Relaxed structures from a DFT study of Ru on Ti's site in Pb2ZrTiO6 (R3m)

They can include metastable forms and reference structures, such as a clean host or a free molecule. Learned potentials proposed many of the starting structures, and made any amorphous part.

A periodic cell (O78Pb26RuTi12Zr13, charge +2, atomic moments summing to 1.8 μB), relaxed in r2SCAN:
130
Lattice="11.4679 -3.3105 4.7477 8.6009 1.6552 -9.4954 2.867 8.2762 9.4954" pbc="T T T"
O 9.909 2.48 -7.525
Ru 8.596 1.661 -6.352
O 7.225 0.876 -5.373
O 12.87 0.828 -5.339
O 15.769 0.824 -5.315
O 9.948 0.897 -5.338
O 8.543 3.287 -5.311
Pb 11.488 3.334 -4.775
Zr 11.501 -0.01 -3.866
Zr 17.174 0.022 -3.875
Zr 8.598 4.971 -3.864
O 12.969 -0.914 -2.877
O 15.666 -0.841 -2.871
O 5.777 1.767 -2.887
O 11.483 1.755 -2.874
O 17.232 1.758 -2.871
O 7.06 4.144 -2.86
O 10.115 4.079 -2.873
O 12.807 4.107 -2.88
O 18.746 -0.877 -2.844
Pb 8.6 1.634 -2.449
Pb 14.337 1.682 -2.431
Pb 11.441 6.594 -2.444
Ti 14.344 -1.645 -1.49
Ti 5.725 3.288 -1.507
Ti 11.457 3.305 -1.499
Ti 17.19 3.323 -1.493
O 2.837 0.005 -0.56
O 8.588 0.015 -0.589
O 14.311 0 -0.565
O 4.296 2.459 -0.568
O 7.167 2.503 -0.569
O 10.04 2.472 -0.563
O 12.912 2.513 -0.569
O 15.781 2.459 -0.572
O 18.652 2.507 -0.571
O 11.434 4.981 -0.57
O 17.169 4.972 -0.564
O 12.913 7.438 -0.561
O 10.093 7.532 -0.574
Pb 5.702 0.002 -0.046
Pb 11.457 0.02 -0.036
Pb 17.193 0.024 -0.031
Pb 8.592 4.932 -0.043
Pb 14.33 4.974 -0.045
Zr 2.843 1.641 0.869
Zr 8.584 1.653 0.877
Zr 14.326 1.662 0.879
Zr 11.462 6.605 0.878
O 11.511 -1.557 1.882
O 10.091 0.737 1.87
O 4.383 0.808 1.869
O 7.073 0.76 1.877
O 12.793 0.822 1.88
O 15.846 0.772 1.866
O 2.918 3.408 1.857
O 8.615 3.417 1.873
O 14.4 3.428 1.877
O 20.131 3.415 1.878
O 12.964 5.708 1.871
O 18.722 5.74 1.896
O 7.257 5.777 1.873
O 9.932 5.762 1.865
O 15.631 5.852 1.863
O 11.488 8.397 1.881
Pb 14.487 8.144 2.25
Pb 14.301 -1.659 2.311
Pb 8.63 -1.613 2.299
Pb 17.182 3.247 2.306
Pb 5.675 3.274 2.303
Pb 11.464 3.311 2.306
Pb 8.445 8.146 2.254
Ti 5.728 0.005 3.241
Ti 11.466 0.006 3.247
Ti 8.593 4.951 3.248
Ti 14.329 4.953 3.246
Ti 20.046 4.965 3.236
O 10.043 -0.852 4.173
O 12.914 -0.793 4.182
O 5.709 1.654 4.173
O 11.435 1.662 4.173
O 17.161 1.659 4.171
O 7.171 4.134 4.175
O 12.91 4.128 4.177
O 18.663 4.121 4.183
O 4.307 4.151 4.173
O 10.042 4.163 4.178
O 15.8 4.203 4.172
O 8.584 6.643 4.161
O 14.293 6.647 4.158
O 20.124 6.619 4.198
Pb 14.316 1.608 4.707
Pb 8.604 1.676 4.713
Pb 5.711 6.598 4.714
Pb 11.47 6.586 4.724
Pb 17.21 6.591 4.709
Zr 5.739 3.317 5.628
Zr 11.465 3.314 5.622
Zr 17.17 3.287 5.611
Zr 8.563 8.268 5.626
O 7.247 2.414 6.625
O 9.949 2.438 6.626
O 12.948 2.38 6.626
O 15.65 2.474 6.634
O 5.767 5.074 6.62
O 11.502 5.081 6.602
O 17.287 5.061 6.609
O 4.376 7.396 6.631
O 7.079 7.437 6.633
O 10.113 7.403 6.593
O 12.796 7.445 6.595
Pb 11.434 0.091 7.054
Pb 8.568 4.992 7.056
Pb 14.341 4.961 7.058
Ti 14.326 1.651 7.99
Ti 5.714 6.622 8.005
Ti 11.469 6.635 7.987
O 12.903 0.79 8.912
O 14.287 3.304 8.923
O 7.179 5.821 8.915
O 10.041 5.795 8.917
O 12.919 5.827 8.907
O 15.791 5.755 8.906
O 18.671 5.826 8.912
Pb 11.499 3.322 9.459
Zr 8.627 4.959 10.359
Zr 14.343 4.975 10.356
O 12.816 4.135 11.37
O 8.545 6.721 11.367
Pb 14.187 4.868 14.048

A periodic cell (O36Pb12RuTi5Zr6, charge +4), relaxed in r2SCAN:
60
Lattice="5.7339 -6.621 -4.7477 -2.867 8.2762 -4.7477 5.7339 6.621 4.7477" pbc="T T T"
O 4.238 2.235 -7.618
O 1.606 2.525 -7.466
Ru 2.899 1.664 -6.37
O 4.217 0.783 -5.386
O 3.124 3.215 -5.401
O 5.884 -1.638 -5.341
O 1.576 1.035 -5.263
O 1.324 5.666 -5.276
O 4.194 5.879 -5.329
O 7.02 5.662 -5.213
Pb 5.823 3.389 -4.813
Zr 5.753 0.036 -3.873
Zr 2.87 4.999 -3.889
Zr 8.646 4.983 -3.91
O 4.261 -0.975 -2.858
O 7.2 -0.869 -2.858
O 1.455 3.935 -2.896
O 7.211 3.955 -2.88
O 4.521 4.287 -2.893
O 4.231 9.027 -2.907
O 5.615 1.77 -2.84
O 2.748 6.689 -2.839
O 1.51 9.085 -2.804
O 8.436 6.741 -2.738
Pb 5.909 -3.117 -2.553
Pb 2.761 1.603 -2.523
Pb 8.629 1.771 -2.493
Pb 5.66 6.481 -2.513
Pb 0.217 6.713 -2.487
Ti 2.933 -1.688 -1.533
Ti 8.65 -1.66 -1.48
Ti 0.011 3.341 -1.527
Ti 5.756 3.278 -1.522
Ti 2.91 8.315 -1.51
O 2.831 0.001 -0.563
O 1.36 2.367 -0.569
O 9.968 2.611 -0.566
O 5.933 5.009 -0.606
O 4.324 7.396 -0.616
O 3.029 9.958 -0.562
O 4.185 12.584 -0.574
O 8.592 -0.02 -0.526
O 7.129 2.424 -0.535
O 4.279 2.603 -0.525
O 1.427 7.544 -0.529
Pb 0.311 -0.004 -0.356
Pb 5.914 0.025 -0.142
Pb 2.777 4.943 -0.095
Pb 8.545 4.911 -0.07
Pb 5.715 9.894 -0.048
Zr 8.671 1.63 0.839
Zr 2.982 1.684 0.821
Zr 5.638 6.558 0.87
O 4.468 10.77 1.83
O 2.664 3.373 1.89
O 8.406 3.409 1.871
O 4.233 5.638 1.935
O 7.258 5.886 1.885
O 5.642 8.33 1.88
Pb 5.903 3.248 2.217

A periodic cell (O78Pb26RuTi12Zr13, charge +4), relaxed in r2SCAN:
130
Lattice="11.4679 -3.3105 4.7477 8.6009 1.6552 -9.4954 2.867 8.2762 9.4954" pbc="T T T"
O 9.95 2.306 -7.613
Ru 8.612 1.655 -6.375
O 9.926 0.832 -5.39
O 8.758 3.213 -5.403
O 15.747 0.774 -5.303
O 12.856 0.913 -5.308
O 7.265 0.992 -5.325
Pb 11.528 3.337 -4.751
Zr 11.544 -0.019 -3.851
Zr 17.226 -0.005 -3.88
Zr 8.603 5.014 -3.854
O 15.707 -0.882 -2.884
O 11.373 1.748 -2.87
O 5.65 1.75 -2.891
O 17.093 1.75 -2.881
O 7.142 3.99 -2.887
O 12.859 4.015 -2.892
O 10.165 4.163 -2.893
O 13.006 -0.864 -2.837
O 18.8 -0.816 -2.759
Pb 11.465 6.581 -2.453
Pb 14.427 1.634 -2.448
Pb 8.605 1.665 -2.449
Ti 14.353 -1.651 -1.489
Ti 5.753 3.299 -1.51
Ti 11.472 3.285 -1.501
Ti 17.21 3.29 -1.493
O 8.676 0.021 -0.584
O 14.437 -0.007 -0.556
O 7.12 2.399 -0.578
O 12.857 2.427 -0.552
O 18.608 2.368 -0.582
O 4.245 2.534 -0.577
O 15.743 2.536 -0.569
O 9.989 2.558 -0.566
O 11.548 4.986 -0.574
O 17.303 4.959 -0.571
O 2.822 -0.001 -0.544
O 9.991 7.394 -0.54
O 12.829 7.574 -0.524
Pb 8.602 4.982 -0.057
Pb 5.787 -0.011 -0.047
Pb 11.458 0.023 -0.031
Pb 17.155 0.004 -0.013
Pb 14.332 4.941 -0.04
Zr 2.934 1.683 0.864
Zr 8.607 1.674 0.885
Zr 14.327 1.661 0.885
Zr 11.464 6.594 0.86
O 11.366 -1.571 1.9
O 7.118 0.673 1.859
O 12.873 0.686 1.896
O 10.157 0.848 1.875
O 15.914 0.844 1.853
O 4.427 0.855 1.894
O 2.778 3.403 1.879
O 8.452 3.426 1.888
O 14.279 3.414 1.889
O 20.004 3.404 1.892
O 10.003 5.644 1.873
O 15.685 5.745 1.872
O 12.99 5.77 1.873
O 18.756 5.802 1.89
O 7.328 5.908 1.873
O 11.356 8.408 1.981
Pb 8.664 -1.649 2.303
Pb 14.33 -1.636 2.286
Pb 5.761 3.309 2.313
Pb 17.203 3.307 2.309
Pb 11.501 3.356 2.29
Pb 8.409 8.129 2.251
Pb 14.584 8.208 2.256
Ti 14.332 4.989 3.244
Ti 5.771 0.019 3.26
Ti 11.471 0.015 3.253
Ti 8.609 4.956 3.257
Ti 20.083 4.981 3.273
O 14.378 6.665 4.149
O 12.828 -0.943 4.195
O 9.993 -0.76 4.19
O 17.284 1.645 4.177
O 5.831 1.667 4.18
O 11.551 1.653 4.187
O 4.256 4.08 4.2
O 9.983 4.077 4.191
O 15.732 4.103 4.183
O 12.865 4.218 4.192
O 18.596 4.206 4.178
O 7.106 4.258 4.184
O 20.108 6.626 4.205
O 8.718 6.658 4.162
Pb 8.625 1.625 4.702
Pb 14.327 1.671 4.703
Pb 5.651 6.601 4.706
Pb 11.475 6.6 4.732
Pb 17.306 6.594 4.684
Zr 5.766 3.318 5.64
Zr 11.472 3.329 5.606
Zr 17.168 3.304 5.601
Zr 8.543 8.241 5.65
O 10.038 2.304 6.631
O 12.981 2.443 6.624
O 15.707 2.372 6.637
O 7.329 2.528 6.632
O 11.363 5.08 6.609
O 17.244 5.062 6.62
O 12.854 7.338 6.58
O 10.164 7.492 6.604
O 5.609 5.074 6.651
O 7.097 7.348 6.653
O 4.374 7.485 6.671
Pb 11.53 0.225 7.004
Pb 8.626 4.941 7.06
Pb 14.328 5.018 7.061
Ti 14.358 1.657 8.003
Ti 5.743 6.59 8.005
Ti 11.465 6.659 7.985
O 12.846 0.868 8.908
O 14.395 3.304 8.931
O 7.12 5.734 8.938
O 18.667 5.749 8.901
O 12.878 5.754 8.892
O 15.775 5.815 8.93
O 9.999 5.892 8.936
Pb 3.124 8.269 9.188
Pb 11.487 3.343 9.468
Zr 8.634 4.94 10.359
Zr 14.323 4.971 10.358
O 12.837 4.056 11.39
O 8.435 6.701 11.388

A periodic cell (O36Pb12RuTi5Zr6, charge +4), relaxed in r2SCAN:
60
Lattice="5.7339 -6.621 -4.7477 -2.867 8.2762 -4.7477 5.7339 6.621 4.7477" pbc="T T T"
O 4.163 2.384 -7.553
Ru 2.868 1.64 -6.351
O 4.23 0.883 -5.357
O 2.875 3.179 -5.356
O 5.697 -1.662 -5.309
O 4.296 5.721 -5.296
O 7.138 5.718 -5.259
O 1.451 5.765 -5.324
Pb 5.802 3.393 -4.783
Zr 5.79 0.015 -3.852
Zr 2.858 4.961 -3.881
Zr 8.611 4.995 -3.875
O 4.228 -0.887 -2.882
O 7.117 4.044 -2.867
O 1.301 4.121 -2.861
O 4.424 4.16 -2.861
O 2.862 6.678 -2.855
O 7.179 -0.978 -2.824
O 5.688 1.756 -2.842
O 1.489 8.991 -2.835
O 7.282 8.993 -2.775
O 4.191 9.056 -2.839
O 8.604 6.74 -2.738
Pb 5.773 -3.083 -2.502
Pb 8.616 1.797 -2.474
Pb 5.559 6.489 -2.47
Pb 0.216 6.622 -2.467
Pb 2.861 1.534 -2.448
Ti 2.854 -1.702 -1.477
Ti 0.013 3.349 -1.525
Ti 5.73 3.278 -1.504
Ti 2.885 8.308 -1.477
Ti 8.625 -1.668 -1.45
O 2.837 -0.017 -0.567
O 5.75 4.972 -0.576
O 1.432 7.416 -0.559
O 4.337 7.457 -0.566
O 7.297 7.482 -0.567
O 8.584 -0.058 -0.494
O 1.383 2.403 -0.541
O 10.088 2.36 -0.545
O 4.299 2.476 -0.527
O 7.179 2.479 -0.538
O 2.863 9.912 -0.519
O 4.336 12.336 -0.531
Pb 0.002 0.283 -0.302
Pb 5.753 0.002 -0.073
Pb 2.876 4.908 -0.032
Pb 8.582 4.932 0
Pb 5.659 9.924 -0.04
Zr 8.558 1.641 0.863
Zr 2.917 1.656 0.865
Zr 5.671 6.56 0.889
O 2.863 3.376 1.889
O 8.595 3.403 1.857
O 4.215 5.71 1.944
O 7.246 5.739 1.893
O 5.783 8.309 1.904
O 4.33 10.584 1.882
Pb 5.74 3.311 2.299

A periodic cell (O78Pb26RuTi12Zr13, charge +4), relaxed in r2SCAN:
130
Lattice="11.4679 -3.3105 4.7477 8.6009 1.6552 -9.4954 2.867 8.2762 9.4954" pbc="T T T"
O 9.902 2.404 -7.583
Ru 8.605 1.658 -6.376
O 7.275 0.922 -5.352
O 9.948 0.934 -5.364
O 8.607 3.219 -5.401
O 12.885 0.834 -5.322
O 15.792 0.815 -5.314
Pb 11.518 3.325 -4.737
Zr 17.164 0.015 -3.877
Zr 11.538 -0.034 -3.849
Zr 8.605 5.006 -3.848
O 15.67 -0.849 -2.864
O 5.739 1.75 -2.881
O 11.475 1.732 -2.867
O 17.196 1.747 -2.875
O 7.086 4.08 -2.875
O 10.117 4.06 -2.885
O 12.822 4.064 -2.883
O 12.975 -0.946 -2.849
O 18.767 -0.91 -2.818
Pb 8.614 1.642 -2.434
Pb 14.345 1.668 -2.424
Pb 11.461 6.636 -2.433
Ti 14.348 -1.644 -1.479
Ti 5.752 3.282 -1.505
Ti 11.458 3.298 -1.488
Ti 17.189 3.293 -1.482
O 8.612 0.014 -0.585
O 18.649 2.44 -0.576
O 4.271 2.478 -0.575
O 7.157 2.458 -0.566
O 10.033 2.467 -0.555
O 12.901 2.481 -0.554
O 15.778 2.451 -0.561
O 17.221 4.949 -0.555
O 11.464 4.961 -0.557
O 10.031 7.425 -0.551
O 2.821 -0.01 -0.545
O 14.339 -0.013 -0.548
O 12.91 7.418 -0.534
Pb 5.766 -0.028 -0.053
Pb 11.452 -0.008 -0.04
Pb 17.152 0.022 -0.006
Pb 8.62 4.975 -0.048
Pb 14.301 4.987 -0.044
Zr 2.921 1.658 0.867
Zr 8.601 1.663 0.892
Zr 14.314 1.67 0.896
Zr 11.458 6.638 0.86
Zr 17.233 6.594 0.863
O 11.48 -1.616 1.916
O 7.087 0.721 1.867
O 10.092 0.703 1.891
O 12.823 0.741 1.91
O 4.403 0.803 1.897
O 15.863 0.77 1.851
O 2.893 3.396 1.867
O 8.56 3.409 1.895
O 14.377 3.423 1.895
O 20.083 3.399 1.889
O 9.986 5.685 1.871
O 12.926 5.675 1.871
O 18.723 5.739 1.897
O 7.3 5.827 1.874
O 15.616 5.855 1.872
O 11.467 8.395 2.01
Pb 14.579 8.17 2.25
Pb 8.643 -1.621 2.297
Pb 14.324 -1.646 2.294
Pb 5.737 3.283 2.321
Pb 17.212 3.268 2.31
Pb 11.481 3.46 2.275
Pb 8.379 8.151 2.253
Ti 11.473 0.055 3.232
Ti 5.752 0.012 3.252
Ti 8.602 4.958 3.256
Ti 14.333 4.968 3.25
Ti 20.074 4.976 3.273
O 14.279 6.663 4.148
O 10.079 -0.931 4.194
O 12.855 -0.911 4.204
O 11.454 1.631 4.205
O 17.191 1.645 4.172
O 5.762 1.651 4.183
O 4.3 4.12 4.192
O 10.03 4.143 4.197
O 12.901 4.142 4.19
O 18.633 4.135 4.178
O 7.158 4.166 4.183
O 15.782 4.192 4.189
O 20.077 6.602 4.221
O 8.633 6.656 4.157
Pb 11.49 -3.048 4.436
Pb 14.34 1.638 4.718
Pb 8.602 1.675 4.722
Pb 5.686 6.585 4.723
Pb 11.476 6.595 4.743
Pb 17.27 6.56 4.693
Zr 5.752 3.315 5.643
Zr 11.469 3.329 5.612
Zr 17.175 3.278 5.603
Zr 8.547 8.247 5.649
O 12.933 2.347 6.628
O 7.288 2.443 6.636
O 10.003 2.364 6.639
O 15.655 2.446 6.629
O 17.331 5.045 6.621
O 5.74 5.06 6.64
O 11.483 5.078 6.614
O 7.073 7.405 6.644
O 10.125 7.412 6.604
O 12.81 7.424 6.591
O 4.359 7.367 6.655
Pb 11.468 0.244 7.009
Pb 8.562 4.972 7.073
Pb 14.339 4.973 7.068
Ti 14.346 1.632 8.006
Ti 5.713 6.612 8.025
Ti 11.469 6.64 7.99
O 12.893 0.776 8.913
O 14.31 3.284 8.923
O 15.801 5.744 8.921
O 7.172 5.788 8.921
O 10.036 5.82 8.938
O 12.918 5.812 8.912
O 18.69 5.81 8.912
Pb 11.476 3.338 9.473
Zr 14.339 4.949 10.355
O 12.824 4.087 11.398
O 8.494 6.703 11.378

A periodic cell (O78Pb26RuTi12Zr13, charge -4, atomic moments summing to 1.9 μB), relaxed in r2SCAN:
130
Lattice="11.4679 -3.3105 4.7477 8.6009 1.6552 -9.4954 2.867 8.2762 9.4954" pbc="T T T"
Ru 8.522 1.044 -5.529
O 6.512 1.157 -5.508
O 10.536 1.148 -5.35
O 13.095 0.69 -5.238
O 8.359 3.387 -5.173
Pb 11.47 3.353 -4.813
Zr 11.453 -0.002 -3.852
Zr 17.129 0.107 -3.916
Zr 8.613 4.987 -3.839
O 18.639 -0.891 -3.083
O 12.979 -0.957 -2.918
O 5.97 1.745 -2.852
O 12.839 4.096 -2.868
O 15.736 -0.929 -2.807
O 11.536 1.723 -2.784
O 17.275 1.725 -2.76
O 10.105 4.026 -2.842
O 7.036 4.245 -2.783
Pb 8.52 1.509 -2.697
Pb 14.304 1.859 -2.437
Pb 11.435 6.625 -2.408
Ti 14.291 -1.653 -1.472
Ti 5.78 3.345 -1.5
Ti 11.434 3.287 -1.486
Ti 17.259 3.336 -1.486
O 2.873 0.012 -0.601
O 14.21 0.004 -0.572
O 4.39 2.373 -0.613
O 15.751 2.517 -0.564
O 12.974 2.589 -0.563
O 11.444 5.005 -0.628
O 17.084 5.008 -0.583
O 8.498 -0.071 -0.463
O 12.931 7.431 -0.549
O 10.044 7.491 -0.507
O 10.165 2.51 -0.388
O 7.159 2.649 -0.435
O 18.614 2.66 -0.421
Pb 5.785 -0.059 -0.058
Pb 17.334 0.042 -0.134
Pb 11.482 0 -0.029
Pb 8.565 4.91 -0.034
Pb 14.369 4.885 -0.041
Pb 11.487 9.893 0.091
Zr 2.963 1.74 0.813
Zr 8.594 1.652 0.831
Zr 14.377 1.632 0.875
Zr 11.475 6.562 0.885
Zr 17.178 6.608 0.903
O 1.403 0.884 1.717
O 12.747 0.881 1.835
O 11.563 -1.541 1.87
O 4.313 0.646 1.906
O 10.055 0.702 1.903
O 15.772 0.661 1.929
O 7.034 0.84 1.864
O 2.966 3.419 1.899
O 8.61 3.365 1.916
O 14.441 3.371 1.898
O 20.216 3.434 1.921
O 7.2 5.629 1.887
O 12.941 5.589 1.888
O 18.665 5.629 1.872
O 9.951 5.67 1.886
O 15.653 5.756 1.913
O 11.562 8.258 1.928
Pb 8.593 8.592 2.058
Pb 14.249 8.544 2.23
Pb 8.611 -1.582 2.273
Pb 14.356 -1.627 2.278
Pb 11.465 3.27 2.317
Pb 17.182 3.333 2.325
Pb 5.831 3.386 2.294
Ti 5.723 0.021 3.248
Ti 8.637 4.996 3.24
Ti 11.466 0.011 3.259
Ti 14.308 5.003 3.259
Ti 20.064 4.974 3.263
O 7.243 -0.744 4.132
O 12.996 -0.726 4.126
O 10.074 -0.867 4.166
O 11.428 1.641 4.194
O 5.669 1.661 4.168
O 17.086 1.677 4.203
O 9.99 4.041 4.202
O 12.976 3.985 4.201
O 7.2 4.08 4.188
O 18.661 4.05 4.185
O 4.331 4.205 4.181
O 15.796 4.221 4.212
O 8.636 6.594 4.204
O 14.219 6.614 4.211
O 19.934 6.607 4.181
Pb 8.611 1.829 4.677
Pb 14.308 1.762 4.701
Pb 11.441 6.704 4.656
Pb 17.128 6.665 4.69
Pb 5.771 6.752 4.707
Zr 17.196 3.334 5.642
Zr 5.715 3.367 5.616
Zr 8.642 8.291 5.559
Zr 11.466 3.324 5.671
O 7.188 2.351 6.583
O 12.982 2.393 6.628
O 9.881 2.499 6.632
O 15.651 2.519 6.639
O 4.41 7.39 6.599
O 7.123 7.396 6.62
O 5.79 5.062 6.674
O 17.255 5.051 6.664
O 10.069 7.291 6.702
O 12.818 7.397 6.733
O 11.528 4.941 6.832
Pb 11.46 -0.55 7.049
Pb 14.276 4.949 7.078
Pb 8.594 5.082 7.075
Ti 14.303 1.639 8.005
Ti 5.732 6.632 8.006
Ti 11.462 6.594 8.025
O 14.237 3.316 8.946
O 15.657 5.784 8.886
O 12.963 0.76 8.983
O 10.017 5.734 8.981
O 12.872 5.811 9.035
O 7.195 5.872 8.96
O 18.359 5.72 9.119
Pb 11.461 3.318 9.457
Zr 14.316 4.966 10.398
O 12.786 4.158 11.427
O 8.717 6.707 11.378

A periodic cell (O36Pb12RuTi5Zr6, charge -1, atomic moments summing to 1 μB), relaxed in r2SCAN:
60
Lattice="5.7339 -6.621 -4.7477 -2.867 8.2762 -4.7477 5.7339 6.621 4.7477" pbc="T T T"
O 4.265 2.486 -7.632
Ru 2.863 1.682 -6.347
O 5.744 -1.635 -5.283
O 4.315 0.784 -5.261
O 1.411 5.823 -5.279
O 4.298 5.849 -5.287
O 7.154 5.824 -5.294
O 2.855 3.388 -5.247
Pb 2.847 -1.462 -4.806
Pb 0.103 3.321 -4.791
Pb 5.681 3.337 -4.779
Zr 5.713 0.031 -3.862
Zr 2.869 4.994 -3.868
Zr 8.609 4.989 -3.886
O 5.693 1.788 -2.868
O 7.074 4.1 -2.864
O 2.86 6.758 -2.862
O 1.5 9.054 -2.861
O 4.19 9.113 -2.872
O 4.187 -0.859 -2.837
O 7.216 -0.853 -2.844
O 1.353 4.098 -2.831
O 4.38 4.126 -2.849
O 8.561 6.706 -2.843
O 7.209 9.105 -2.836
Pb 2.876 1.731 -2.452
Pb 5.833 -3.274 -2.4
Pb 8.627 1.712 -2.434
Pb -0.008 6.739 -2.416
Pb 5.792 6.657 -2.398
Ti 2.882 -1.624 -1.494
Ti 8.634 -1.614 -1.488
Ti 5.746 3.342 -1.502
Ti -0.017 3.372 -1.502
Ti 2.871 8.309 -1.497
O 2.817 0.034 -0.562
O 1.394 2.474 -0.561
O 4.29 2.504 -0.575
O 7.143 2.491 -0.558
O 10.033 2.491 -0.555
O 4.267 7.463 -0.55
O 2.858 9.962 -0.566
O 8.578 0.04 -0.548
O 5.703 4.973 -0.539
O 7.101 7.415 -0.459
O 1.439 7.472 -0.544
O 4.294 12.433 -0.543
Pb 0.084 0.113 -0.102
Pb 5.792 0.028 -0.027
Pb 2.855 5.041 -0.014
Zr 2.899 1.708 0.859
Zr 8.621 1.715 0.871
Zr 5.729 6.661 0.881
O 8.515 3.442 1.904
O 2.812 3.451 1.886
O 4.166 5.793 1.897
O 7.198 5.75 1.931
O 5.684 8.401 1.907
O 4.367 10.728 1.902
Pb 5.848 3.358 2.308

A periodic cell (O78Pb26RuTi12Zr13, charge -1, atomic moments summing to 0.9 μB), relaxed in r2SCAN:
130
Lattice="11.4679 -3.3105 4.7477 8.6009 1.6552 -9.4954 2.867 8.2762 9.4954" pbc="T T T"
O 10.022 2.482 -7.625
Ru 8.625 1.676 -6.361
O 10.075 0.785 -5.267
O 12.943 0.839 -5.302
O 15.8 0.848 -5.315
O 8.595 3.378 -5.262
O 7.122 0.791 -5.225
Pb 11.435 3.305 -4.774
Zr 11.476 0.022 -3.866
Zr 17.218 0.024 -3.875
Zr 8.624 4.977 -3.867
O 12.998 -0.867 -2.863
O 15.69 -0.847 -2.862
O 11.482 1.774 -2.86
O 17.224 1.776 -2.866
O 10.143 4.11 -2.856
O 12.827 4.099 -2.871
O 18.702 -0.857 -2.849
O 5.739 1.771 -2.834
O 7.099 4.115 -2.844
Pb 8.624 1.678 -2.441
Pb 14.365 1.669 -2.426
Pb 11.488 6.645 -2.432
Ti 14.354 -1.635 -1.493
Ti 5.76 3.339 -1.492
Ti 11.495 3.326 -1.492
Ti 17.226 3.33 -1.496
O 2.875 0.022 -0.57
O 8.615 0.018 -0.565
O 14.34 0.025 -0.57
O 4.32 2.51 -0.562
O 7.193 2.5 -0.563
O 10.055 2.497 -0.57
O 12.925 2.5 -0.565
O 15.781 2.508 -0.575
O 18.658 2.527 -0.556
O 11.491 4.984 -0.561
O 17.215 4.989 -0.566
O 10.056 7.462 -0.565
O 12.908 7.474 -0.567
Pb 5.776 0.007 -0.019
Pb 11.507 0.019 -0.024
Pb 17.325 -0.042 -0.034
Pb 8.616 4.982 -0.016
Pb 14.365 4.971 -0.021
Zr 2.913 1.691 0.871
Zr 8.629 1.669 0.876
Zr 14.382 1.661 0.881
Zr 11.49 6.631 0.873
Zr 17.218 6.637 0.891
O 11.49 -1.542 1.885
O 4.422 0.79 1.879
O 7.115 0.785 1.878
O 10.148 0.793 1.878
O 12.847 0.791 1.876
O 15.881 0.792 1.891
O 2.886 3.442 1.884
O 8.615 3.42 1.876
O 14.361 3.421 1.873
O 20.089 3.434 1.889
O 7.263 5.743 1.886
O 15.703 5.746 1.881
O 9.962 5.754 1.884
O 13.006 5.753 1.884
O 18.738 5.757 1.885
O 11.468 8.357 1.9
Pb 8.624 -1.639 2.317
Pb 14.375 -1.63 2.312
Pb 5.77 3.339 2.323
Pb 11.5 3.331 2.324
Pb 17.227 3.325 2.326
Pb 8.675 8.318 2.371
Pb 14.341 8.333 2.351
Ti 5.759 0.023 3.251
Ti 11.493 0.024 3.25
Ti 8.624 4.979 3.256
Ti 14.357 4.983 3.255
Ti 20.09 4.982 3.257
O 10.065 -0.824 4.178
O 12.921 -0.824 4.175
O 5.758 1.676 4.176
O 11.493 1.671 4.181
O 17.223 1.68 4.194
O 7.183 4.136 4.178
O 10.052 4.132 4.173
O 12.929 4.132 4.175
O 15.791 4.144 4.181
O 4.328 4.161 4.175
O 18.652 4.154 4.184
O 8.585 6.609 4.207
O 14.377 6.624 4.192
O 20.091 6.644 4.18
Pb 11.542 -3.259 4.675
Pb 8.631 1.689 4.727
Pb 14.353 1.702 4.728
Pb 5.768 6.642 4.73
Pb 17.211 6.647 4.733
Pb 11.476 6.777 4.709
Zr 5.744 3.322 5.63
Zr 17.23 3.337 5.639
Zr 11.489 3.354 5.634
Zr 8.626 8.299 5.64
O 7.269 2.449 6.623
O 9.961 2.466 6.624
O 13.007 2.462 6.629
O 15.701 2.465 6.627
O 5.742 5.074 6.631
O 17.208 5.089 6.633
O 4.393 7.411 6.638
O 7.078 7.405 6.64
O 11.484 5.08 6.651
O 10.123 7.393 6.664
O 12.835 7.407 6.654
Pb 11.522 -0.002 7.095
Pb 8.631 4.988 7.071
Pb 14.353 5.002 7.069
Ti 14.361 1.682 8
Ti 5.759 6.637 7.999
Ti 11.486 6.63 8.005
O 12.926 0.874 8.943
O 14.361 3.338 8.929
O 7.186 5.811 8.937
O 10.049 5.801 8.945
O 12.916 5.802 8.944
O 15.77 5.822 8.931
O 18.617 5.797 8.957
Pb 11.487 3.325 9.477
Zr 14.356 4.984 10.376
O 12.838 4.108 11.385
O 8.632 6.735 11.381

A periodic cell (O36Pb12RuTi5Zr6, charge +3, atomic moments summing to 0.9 μB), relaxed in r2SCAN:
60
Lattice="5.7339 -6.621 -4.7477 -2.867 8.2762 -4.7477 5.7339 6.621 4.7477" pbc="T T T"
O 4.227 2.374 -7.492
O 1.59 2.503 -7.528
Ru 2.898 1.646 -6.358
O 4.241 0.753 -5.358
O 1.424 5.709 -5.352
O 5.812 -1.663 -5.331
O 2.989 3.178 -5.28
O 4.303 5.78 -5.332
O 7.175 5.792 -5.288
Pb 2.894 -1.67 -4.796
Pb 5.762 3.311 -4.798
Zr 5.814 0.004 -3.887
Zr 2.862 4.955 -3.918
Zr 8.607 4.951 -3.892
O 4.344 -0.992 -2.9
O 7.297 -0.889 -2.869
O 1.629 -0.763 -2.898
O 5.67 1.762 -2.882
O 7.138 4.021 -2.878
O 1.355 4.111 -2.889
O 4.458 4.213 -2.867
O 2.862 6.696 -2.887
O 8.553 6.776 -2.882
O 4.224 9.039 -2.862
O 1.543 9.081 -2.887
Pb 5.616 -3.131 -2.537
Pb 2.8 1.552 -2.494
Pb 8.641 1.742 -2.462
Pb 0.149 6.519 -2.475
Pb 5.557 6.459 -2.515
Ti 2.825 -1.676 -1.512
Ti 8.577 -1.696 -1.528
Ti 0.035 3.285 -1.519
Ti 5.742 3.273 -1.508
Ti 2.891 8.287 -1.514
O 2.976 -0.002 -0.585
O 7.177 2.424 -0.572
O 1.472 2.475 -0.577
O 10.065 2.476 -0.562
O 5.819 4.972 -0.577
O 4.328 7.429 -0.585
O 1.425 7.474 -0.593
O 7.311 7.488 -0.628
O 2.906 9.932 -0.56
O 4.308 12.448 -0.556
O 8.742 -0.036 -0.522
O 4.33 2.516 -0.516
Pb 5.687 0.015 -0.09
Pb 2.86 4.871 -0.104
Pb 5.679 9.947 -0.064
Zr 2.86 1.626 0.828
Zr 8.57 1.644 0.865
Zr 5.698 6.571 0.856
O 8.591 3.423 1.836
O 2.936 3.389 1.868
O 4.313 5.72 1.949
O 5.79 8.36 1.851
O 4.395 10.689 1.862
Pb 5.629 3.227 2.242
Pb 5.498 6.497 4.467
